Crystal record: Fe3AuAlB7 (Pm)

Fe3AuAlB7 was derived from Ru3AuAlB7 (Pm; itself made from RuB2 by substitution) by replacing Ru by Fe.

How was it computed?
PBEsol: plane-wave DFT (GPAW), gave the structure
PET-OMat-S: machine-learned potential, relaxed for itself
rSCAN: meta-GGA DFT (VASP), at the PBEsol geometry

Computing times, on virtual CPUs of a shared server
Method | k-points | One run
PBEsol (GPAW) | 7×10×3 | 3 min on 8 CPUs
rSCAN (VASP) | 7×10×3 | not given
PET-OMat-S | n/a | under 1 s on 1 CPU
One run is the wall time to compute the 12-atom cell from scratch, at fixed geometry with those k-points, plus any analysis of its bands, orbitals and charges, which differs between methods.

A machine-learned potential finds that this structure, once disturbed, distorts and gains at least 17 meV per atom. The density of states is a broadened average over interpolated bands, and can be 20% or more from the value at the Fermi level itself. The spins were started parallel, and another order may lie lower.

What does the calculation predict?
Property | PBEsol | PET-OMat-S | rSCAN
Formation energy (eV/atom) | −0.051 | −0.009 | n/a
Spin moment per atom (μB) | 0.01 | n/a | 0.09
Volume per atom (Å³) | 9.22 | 9.37 | n/a
Density of states within 0.4 eV of E_F (states/eV per atom) | 0.36 | n/a | 0.30

It has no band gap in PBEsol, and the states at the Fermi level are mainly Fe d.

What is known of its stability?
At 0 K, PET-OMat-S finds it unstable against strain.

Where are the atoms?
The crystal is monoclinic (Pm). Its primitive cell in extended XYZ format, in Å:
12
Lattice="3.7292 0 0.0273 0 2.8216 0 -0.5441 0 10.5156" pbc="T T T"
B 2.342 0 5.66
B 1.72 0 9.978
B 0.649 1.411 9.609
B 2.382 0 1.228
B 1.334 1.411 1.661
B 2.341 0 3.869
B 1.317 1.411 3.449
Al 0.58 1.411 6.558
Fe 0.517 0 0.439
Fe 0.464 0 4.618
Fe 3.167 1.411 2.557
Au 2.568 1.411 8.374